Relaxed structures: Sr2ZrRuO6

In Sr2ZrRuO6, every Sr atom was replaced by Ba or Pb. Each began in the structure of Sr2ZrRuO6, and the atoms and the lattice relaxed within its symmetry.

Pb2ZrRuO6 (I4/m), spin-polarized, relaxed in PBE (VASP):
{"group": "I4/m", "cell": {"a": 5.736, "c": 8.202}, "sites": [["O", "4e", 0, 0, 0.2441], ["O", "8h", 0.206, 0.7188, 0], ["Pb", "4d", 0, 0.5, 0.25], ["Ru", "2a", 0, 0, 0], ["Zr", "2b", 0, 0, 0.5]]}

Ba2ZrRuO6 (I4/mmm), held on the lattice of Sr2ZrRuO6, spin-polarized, relaxed in PBE (VASP):
{"group": "I4/mmm", "cell": {"a": 5.705, "c": 8.166}, "sites": [["Ba", "4d", 0, 0.5, 0.25], ["O", "4e", 0, 0, 0.2445], ["O", "8h", 0.2447, 0.2447, 0], ["Ru", "2a", 0, 0, 0], ["Zr", "2b", 0, 0, 0.5]]}
